Orthorhombic Ta2VCrNi2 from first principles

The starting structure is that of TaVNi (Amm2), with the V on one of its sites replaced by Cr.

Method
VASP relaxed the atoms and the lattice in PBE, with PBE PAW potentials (V_pv, Cr_pv, Ni_pv, Ta_pv), a 520 eV cutoff, Gaussian smearing of 0.1 eV and 3×6×6 k-points along the computed cell's own vectors. The spins are collinear and spin–orbit coupling is left out, so no moment has an orbital part. An atom's moment is the part within a sphere round it, so the atoms' moments needn't add up to the cell's.

Computing times, on virtual CPUs of a shared server
Method | k-points | Work | Runs | Total CPU time
PBE (VASP) | 3×6×6 | 1 cell of 12 atoms, relaxed | 6 | 12 h
A total includes any relaxation, mostly from another method's geometry, and further runs for band edges, spin states, other properties or references, whose cells and meshes can differ.

The PBE formation energy is against the pure elements, each relaxed by the same method, and has no fitted corrections. In a test on known compounds, such values lay typically 0.05 eV per atom from measured enthalpies, and over 0.18 in one case of ten. It doesn't show whether the crystal is stable against other compounds.

Results
Property | Method and value
Net spin moment of the 12-atom cell | PBE gives 0.00 μB
Formation energy | PBE gives −0.209 eV/atom
Volume | PBE gives 13.65 Å³ per atom

In PBE the state given has no atom with a moment of 0.1 μB or more, and no gap or one of under 0.1 eV. Its spins started with sizes of 2.5 μB on V, 3 μB on Cr and 1.5 μB on Ni. The crystal was first relaxed from a start with parallel spins, and two other patterns of signs were then tried at that geometry. Both ended with much the same moments as the first. An order that wasn't tried may lie lower. The relaxation kept the symmetry of the atoms and their starting spins. Any distortions of under 0.02 Å were then averaged out.

Structure
The crystal is orthorhombic, Amm2 (No. 38), with a = 8.068 Å, b = 4.857 Å, c = 8.361 Å. These and the sites are of the conventional cell, and the computed one has 12 atoms.

Element | Site | Position | Spin moment in PBE (μB)
V | 2a | 0, 0, 0.1611 | 0.00
V | 2b | 1/2, 0, 0.8295 | 0.00
Cr | 4e | 1/2, 0.2554, 0.0873 | 0.00
Ni | 4c | 0.2474, 0, 0.0005 | 0.00
Ni | 4d | 0, 0.2454, 0.4071 | 0.00
Ta | 4c | 0.1863, 0, 0.6724 | 0.00
Ta | 4c | 0.3103, 0, 0.3382 | 0.00